Relaxed structures: MgHgTe2

Films of MgHgTe2 with (110) faces were cut to different thicknesses. Each has the bulk's composition, and bare surfaces. The in-plane lattice was held at the bulk's, and all atoms relaxed.

MgHgTe2 (I-42d), relaxed in HSE06 (our DFT code):
{"group": "I-42d", "cell": {"a": 6.499, "c": 13.076}, "sites": [["Hg", "4b", 0, 0, 0.5], ["Mg", "4a", 0, 0, 0], ["Te", "8d", 0.2439, 0.75, 0.125]]}

MgHgTe2 (I-42d), relaxed in N12 (VASP):
{"group": "I-42d", "cell": {"a": 6.472, "c": 13.046}, "sites": [["Hg", "4b", 0, 0, 0.5], ["Mg", "4a", 0, 0, 0], ["Te", "8d", 0.2413, 0.75, 0.125]]}

MgHgTe2 (I-42d), relaxed in r2SCAN+D3(BJ) (our DFT code):
{"group": "I-42d", "cell": {"a": 6.46, "c": 13.023}, "sites": [["Hg", "4b", 0, 0, 0.5], ["Mg", "4a", 0, 0, 0], ["Te", "8d", 0.2425, 0.75, 0.125]]}

The (110) surface of MgHgTe2 (I-42d), 6.8 Å film, relaxed in HSE06 (our DFT code):
12
Lattice="7.9926 0.0044 0 -2.7152 7.5173 0 0 0 17.6056" pbc="T T F"
Te -1.355 6.553 6.294
Te 3.988 2.881 6.37
Hg 3.777 0.206 7.012
Mg 6.453 3.899 6.985
Te 0.154 2.693 8.779
Mg 2.809 3.641 8.803
Te 2.798 6.461 8.826
Hg -2.391 7.29 8.803
Mg 3.806 0.127 10.621
Hg 6.369 3.9 10.594
Te 3.926 2.792 11.236
Te -1.346 6.566 11.311

The (110) surface of MgHgTe2 (I-42d), 6.8 Å film, relaxed in PBEsol (our DFT code):
12
Lattice="7.9476 0.0013 0 -2.7029 7.4739 0 0 0 17.6056" pbc="T T F"
Te -1.343 6.54 6.297
Te 3.952 2.868 6.363
Mg 6.397 3.898 7.043
Hg 3.764 0.215 7.06
Te 0.165 2.651 8.786
Mg 2.809 3.607 8.803
Te 2.808 6.418 8.819
Hg -2.354 7.229 8.803
Hg 6.323 3.863 10.546
Mg 3.755 0.134 10.563
Te 3.893 2.783 11.243
Te -1.362 6.513 11.309

The (110) surface of MgHgTe2 (I-42d), 6.8 Å film, relaxed in r2SCAN (our DFT code):
12
Lattice="8.0012 0.0025 0 -2.72 7.5247 0 0 0 17.6056" pbc="T T F"
Te -1.352 6.559 6.273
Te 3.978 2.892 6.37
Hg 3.782 0.215 7.043
Mg 6.446 3.904 6.988
Te 0.152 2.682 8.757
Mg 2.795 3.655 8.803
Te 2.811 6.472 8.849
Hg -2.345 7.261 8.803
Mg 3.803 0.137 10.618
Hg 6.366 3.898 10.563
Te 3.915 2.802 11.235
Te -1.346 6.567 11.332

The (110) surface of MgHgTe2 (I-42d), 6.8 Å film, relaxed in N12 (VASP):
12
Lattice="7.9675 -0.0003 0 -2.7112 7.492 0 0 0 17.6056" pbc="T T F"
Te -1.359 6.524 6.285
Te 3.977 2.881 6.377
Hg 3.762 0.206 7.047
Mg 6.409 3.903 7.046
Te 0.173 2.684 8.762
Mg 2.822 3.61 8.803
Te 2.792 6.416 8.844
Hg -2.375 7.256 8.803
Mg 3.766 0.137 10.559
Hg 6.343 3.884 10.559
Te 3.9 2.772 11.229
Te -1.341 6.549 11.321

The (110) surface of MgHgTe2 (I-42d), 6.8 Å film, relaxed in r2SCAN+D3(BJ) (our DFT code):
12
Lattice="7.9548 -0.0021 0 -2.7085 7.4795 0 0 0 17.6056" pbc="T T F"
Te -1.352 6.529 6.265
Te 3.941 2.881 6.364
Mg 6.407 3.877 6.978
Hg 3.771 0.21 7.052
Te 0.148 2.661 8.746
Mg 2.78 3.628 8.803
Hg -2.315 7.204 8.803
Te 2.795 6.433 8.859
Mg 3.78 0.134 10.627
Hg 6.332 3.86 10.553
Te 3.878 2.792 11.241
Te -1.353 6.527 11.341

The (110) surface of MgHgTe2 (I-42d), 9.1 Å film, relaxed in HSE06 (our DFT code):
16
Lattice="7.9926 0.0044 0 -2.7152 7.5173 0 0 0 19.8881" pbc="T T F"
Te -1.329 6.521 6.23
Te 4.006 2.854 6.307
Hg 3.733 0.22 7.106
Mg 6.381 3.94 7.146
Hg -2.603 7.418 8.531
Mg 2.743 3.675 8.628
Te 0.111 2.735 8.899
Te 2.714 6.481 8.928
Te 4.072 2.722 10.96
Te -1.247 6.494 10.989
Mg 1.385 7.433 11.26
Hg -1.245 3.659 11.357
Mg 7.738 0.182 12.742
Hg 2.375 3.978 12.782
Te 2.649 6.613 13.581
Te 0.028 2.762 13.658

The (110) surface of MgHgTe2 (I-42d), 9.1 Å film, relaxed in PBEsol (our DFT code):
16
Lattice="7.9476 0.0013 0 -2.7029 7.4739 0 0 0 19.8881" pbc="T T F"
Te -1.316 6.495 6.238
Te 3.978 2.842 6.306
Hg 3.706 0.235 7.16
Mg 6.318 3.942 7.23
Hg -2.575 7.343 8.547
Mg 2.723 3.648 8.624
Te 0.114 2.688 8.93
Te 2.705 6.444 8.946
Te 4.057 2.707 10.942
Te -1.238 6.425 10.959
Hg -1.224 3.606 11.341
Mg 1.372 7.385 11.264
Mg 7.669 0.205 12.658
Hg 2.355 3.972 12.728
Te 0.036 2.758 13.65
Te 2.627 6.579 13.582

The (110) surface of MgHgTe2 (I-42d), 9.1 Å film, relaxed in r2SCAN (our DFT code):
16
Lattice="8.0012 0.0025 0 -2.72 7.5247 0 0 0 19.8881" pbc="T T F"
Te -1.327 6.523 6.214
Te 4.006 2.861 6.301
Hg 3.731 0.228 7.132
Mg 6.377 3.947 7.154
Hg -2.595 7.415 8.523
Mg 2.741 3.678 8.623
Te 0.112 2.736 8.893
Te 2.718 6.482 8.943
Te 4.078 2.719 10.945
Te -1.248 6.498 10.995
Mg 1.381 7.441 11.265
Hg -1.235 3.653 11.365
Mg 7.737 0.185 12.734
Hg 2.371 3.99 12.757
Te 2.646 6.623 13.587
Te 0.033 2.761 13.675

The (110) surface of MgHgTe2 (I-42d), 9.1 Å film, relaxed in N12 (VASP):
16
Lattice="7.9675 -0.0003 0 -2.7112 7.492 0 0 0 19.8881" pbc="T T F"
Te -1.33 6.492 6.229
Te 3.994 2.858 6.31
Hg 3.723 0.224 7.135
Mg 6.339 3.942 7.183
Mg 2.729 3.659 8.615
Hg -2.582 7.366 8.555
Te 0.114 2.725 8.88
Te 2.698 6.446 8.959
Te 4.054 2.7 10.929
Te -1.242 6.471 11.008
Hg -1.227 3.62 11.333
Mg 1.374 7.405 11.273
Mg 7.695 0.196 12.705
Hg 2.368 3.97 12.753
Te 2.639 6.604 13.578
Te 0.026 2.746 13.659

The (110) surface of MgHgTe2 (I-42d), 9.1 Å film, relaxed in r2SCAN+D3(BJ) (our DFT code):
16
Lattice="7.9548 -0.0021 0 -2.7085 7.4795 0 0 0 19.8881" pbc="T T F"
Te -1.325 6.489 6.208
Te 3.974 2.844 6.294
Hg 3.717 0.222 7.151
Mg 6.335 3.922 7.161
Hg -2.577 7.364 8.525
Mg 2.723 3.652 8.615
Te 0.107 2.719 8.899
Te 2.701 6.437 8.963
Te 4.055 2.698 10.926
Te -1.247 6.459 10.989
Mg 1.368 7.392 11.273
Hg -1.222 3.624 11.363
Mg 7.689 0.183 12.727
Hg 2.363 3.962 12.737
Te 2.619 6.584 13.594
Te 0.029 2.75 13.68

The (110) surface of MgHgTe2 (I-42d), 11.4 Å film, relaxed in HSE06 (our DFT code):
20
Lattice="7.9926 0.0044 0 -2.7152 7.5173 0 0 0 22.1705" pbc="T T F"
Te 3.959 2.903 6.33
Te -1.392 6.576 6.267
Hg 3.702 0.253 7.049
Mg 6.367 3.964 7.073
Mg 2.746 3.698 8.701
Hg -2.566 7.376 8.677
Te 0.115 2.739 8.787
Te 2.707 6.498 8.837
Te 4.033 2.76 11.048
Hg -1.259 3.69 11.085
Te -1.3 6.547 11.123
Mg 1.364 7.461 11.085
Te 2.727 6.527 13.334
Te 0.102 2.72 13.383
Hg 2.822 3.668 13.493
Mg -2.62 7.438 13.47
Hg 3.66 0.194 15.122
Mg 6.354 3.947 15.098
Te -1.46 6.568 15.84
Te 3.974 2.837 15.903

The (110) surface of MgHgTe2 (I-42d), 11.4 Å film, relaxed in PBEsol (our DFT code):
20
Lattice="7.9476 0.0013 0 -2.7029 7.4739 0 0 0 22.1705" pbc="T T F"
Te 3.928 2.892 6.336
Te -1.387 6.558 6.288
Hg 3.676 0.268 7.108
Mg 6.306 3.965 7.157
Mg 2.735 3.668 8.71
Hg -2.544 7.317 8.698
Te 0.122 2.699 8.811
Te 2.699 6.459 8.851
Te 4.022 2.751 11.05
Hg -1.236 3.656 11.085
Te -1.299 6.493 11.121
Mg 1.351 7.419 11.085
Te 2.712 6.477 13.32
Te 0.126 2.704 13.359
Hg 2.824 3.642 13.472
Mg -2.599 7.392 13.461
Mg 6.284 3.934 15.014
Hg 3.621 0.19 15.063
Te -1.464 6.534 15.834
Te 3.932 2.812 15.883

The (110) surface of MgHgTe2 (I-42d), 11.4 Å film, relaxed in r2SCAN (our DFT code):
20
Lattice="8.0012 0.0025 0 -2.72 7.5247 0 0 0 22.1705" pbc="T T F"
Te 3.957 2.916 6.325
Te -1.398 6.582 6.252
Hg 3.695 0.266 7.068
Mg 6.363 3.973 7.084
Mg 2.739 3.708 8.695
Hg -2.547 7.362 8.683
Te 0.117 2.734 8.776
Te 2.711 6.505 8.842
Te 4.038 2.757 11.031
Hg -1.249 3.685 11.085
Te -1.298 6.553 11.14
Mg 1.366 7.466 11.085
Te 2.727 6.529 13.329
Te 0.109 2.723 13.395
Hg 2.853 3.656 13.487
Mg -2.634 7.451 13.476
Hg 3.648 0.199 15.102
Mg 6.351 3.955 15.087
Te -1.475 6.575 15.845
Te 3.977 2.841 15.918

The (110) surface of MgHgTe2 (I-42d), 11.4 Å film, relaxed in N12 (VASP):
20
Lattice="7.9675 -0.0003 0 -2.7112 7.492 0 0 0 22.1705" pbc="T T F"
Te 3.943 2.901 6.342
Te -1.388 6.54 6.266
Hg 3.697 0.248 7.081
Mg 6.319 3.962 7.13
Mg 2.726 3.686 8.693
Hg -2.534 7.348 8.686
Te 0.115 2.736 8.786
Te 2.706 6.466 8.865
Te 4.006 2.738 11.025
Hg -1.262 3.681 11.085
Te -1.295 6.539 11.146
Mg 1.355 7.434 11.085
Te 2.725 6.493 13.306
Te 0.095 2.707 13.385
Hg 2.824 3.629 13.484
Mg -2.622 7.421 13.478
Mg 6.309 3.948 15.041
Hg 3.653 0.185 15.09
Te -1.47 6.543 15.829
Te 3.974 2.826 15.905

The (110) surface of MgHgTe2 (I-42d), 11.4 Å film, relaxed in r2SCAN+D3(BJ) (our DFT code):
20
Lattice="7.9548 -0.0021 0 -2.7085 7.4795 0 0 0 22.1705" pbc="T T F"
Te 3.922 2.9 6.325
Te -1.401 6.549 6.258
Hg 3.68 0.258 7.089
Mg 6.321 3.946 7.093
Mg 2.721 3.679 8.696
Hg -2.525 7.311 8.698
Te 0.112 2.716 8.783
Te 2.694 6.459 8.859
Te 4.011 2.738 11.023
Hg -1.24 3.66 11.085
Te -1.296 6.515 11.148
Mg 1.352 7.42 11.085
Te 2.712 6.485 13.311
Te 0.107 2.709 13.387
Hg 2.844 3.624 13.473
Mg -2.619 7.408 13.475
Hg 3.632 0.19 15.082
Mg 6.31 3.93 15.078
Te -1.478 6.544 15.846
Te 3.943 2.825 15.913

The (110) surface of MgHgTe2 (I-42d), 13.7 Å film, relaxed in HSE06 (our DFT code):
24
Lattice="7.9926 0.0044 0 -2.7152 7.5173 0 0 0 24.453" pbc="T T F"
Te -1.386 6.565 6.232
Te 3.957 2.889 6.309
Hg 3.692 0.247 7.072
Mg 6.346 3.97 7.096
Hg -2.617 7.417 8.584
Mg 2.713 3.701 8.651
Te 0.084 2.755 8.834
Te 2.686 6.5 8.877
Te 4.034 2.748 10.975
Te -1.302 6.555 11.029
Hg -1.278 3.716 11.186
Mg 1.35 7.459 11.157
Hg 2.718 3.718 13.267
Mg -2.646 7.456 13.296
Te 2.694 6.557 13.424
Te 0.037 2.746 13.478
Te 4.081 2.758 15.619
Te -1.31 6.497 15.576
Mg -1.283 3.699 15.802
Hg 1.379 7.419 15.869
Hg 7.688 0.249 17.381
Mg 2.35 3.968 17.357
Te -0.04 2.887 18.144
Te 2.611 6.567 18.221

The (110) surface of MgHgTe2 (I-42d), 13.7 Å film, relaxed in PBEsol (our DFT code):
24
Lattice="7.9476 0.0013 0 -2.7029 7.4739 0 0 0 24.453" pbc="T T F"
Te 3.931 2.872 6.321
Te -1.373 6.541 6.256
Hg 3.668 0.258 7.144
Mg 6.286 3.97 7.193
Hg -2.6 7.363 8.599
Mg 2.696 3.67 8.658
Te 0.086 2.718 8.885
Te 2.679 6.459 8.908
Te 4.016 2.735 10.974
Te -1.3 6.505 11.018
Hg -1.272 3.688 11.205
Mg 1.339 7.413 11.176
Hg 2.702 3.689 13.248
Mg -2.635 7.413 13.277
Te 2.674 6.505 13.435
Te 0.042 2.734 13.479
Te -1.294 6.458 15.545
Te 4.059 2.719 15.568
Mg -1.278 3.669 15.795
Hg 1.374 7.364 15.854
Hg 7.641 0.259 17.309
Mg 2.312 3.969 17.26
Te -0.043 2.871 18.132
Te 2.601 6.542 18.197

The (110) surface of MgHgTe2 (I-42d), 13.7 Å film, relaxed in r2SCAN (our DFT code):
24
Lattice="8.0012 0.0025 0 -2.72 7.5247 0 0 0 24.453" pbc="T T F"
Te -1.384 6.567 6.209
Te 3.956 2.896 6.306
Hg 3.688 0.253 7.097
Mg 6.342 3.978 7.107
Mg 2.708 3.704 8.648
Hg -2.61 7.418 8.566
Te 0.083 2.757 8.83
Te 2.692 6.501 8.889
Te 4.038 2.743 10.962
Te -1.301 6.564 11.026
Hg -1.276 3.72 11.198
Mg 1.351 7.464 11.163
Hg 2.724 3.721 13.255
Mg -2.65 7.462 13.29
Te 2.699 6.566 13.427
Te 0.037 2.742 13.491
Te 4.083 2.758 15.623
Te -1.309 6.5 15.564
Mg -1.292 3.703 15.805
Hg 1.391 7.419 15.887
Mg 2.342 3.977 17.346
Hg 7.689 0.254 17.356
Te -0.045 2.895 18.147
Te 2.616 6.568 18.244

The (110) surface of MgHgTe2 (I-42d), 13.7 Å film, relaxed in N12 (VASP):
24
Lattice="7.9675 -0.0003 0 -2.7112 7.492 0 0 0 24.453" pbc="T T F"
Te -1.39 6.53 6.234
Te 3.946 2.893 6.325
Hg 3.675 0.249 7.1
Mg 6.31 3.966 7.147
Hg -2.608 7.373 8.6
Mg 2.706 3.685 8.654
Te 0.092 2.746 8.831
Te 2.669 6.465 8.904
Te 4.007 2.731 10.966
Te -1.288 6.541 11.045
Hg -1.278 3.697 11.178
Mg 1.347 7.438 11.164
Hg 2.706 3.697 13.275
Mg -2.636 7.439 13.289
Te 2.696 6.541 13.408
Te 0.023 2.732 13.487
Te -1.314 6.465 15.549
Te 4.076 2.746 15.622
Mg -1.278 3.686 15.799
Hg 1.376 7.373 15.853
Mg 2.327 3.966 17.306
Hg 7.658 0.249 17.353
Te -0.037 2.893 18.128
Te 2.594 6.53 18.219

The (110) surface of MgHgTe2 (I-42d), 13.7 Å film, relaxed in r2SCAN+D3(BJ) (our DFT code):
24
Lattice="7.9548 -0.0021 0 -2.7085 7.4795 0 0 0 24.453" pbc="T T F"
Te -1.382 6.532 6.216
Te 3.925 2.879 6.314
Hg 3.675 0.246 7.129
Mg 6.302 3.952 7.128
Hg -2.593 7.37 8.577
Mg 2.689 3.677 8.654
Te 0.077 2.74 8.854
Te 2.675 6.456 8.92
Te 4.011 2.724 10.958
Te -1.298 6.526 11.028
Hg -1.271 3.696 11.214
Mg 1.337 7.418 11.176
Hg 2.706 3.695 13.239
Mg -2.64 7.419 13.277
Te 2.68 6.525 13.425
Te 0.033 2.725 13.495
Te -1.302 6.457 15.533
Te 4.055 2.739 15.599
Mg -1.288 3.678 15.799
Hg 1.385 7.369 15.876
Hg 7.652 0.245 17.324
Mg 2.325 3.953 17.325
Te -0.053 2.88 18.139
Te 2.596 6.531 18.237
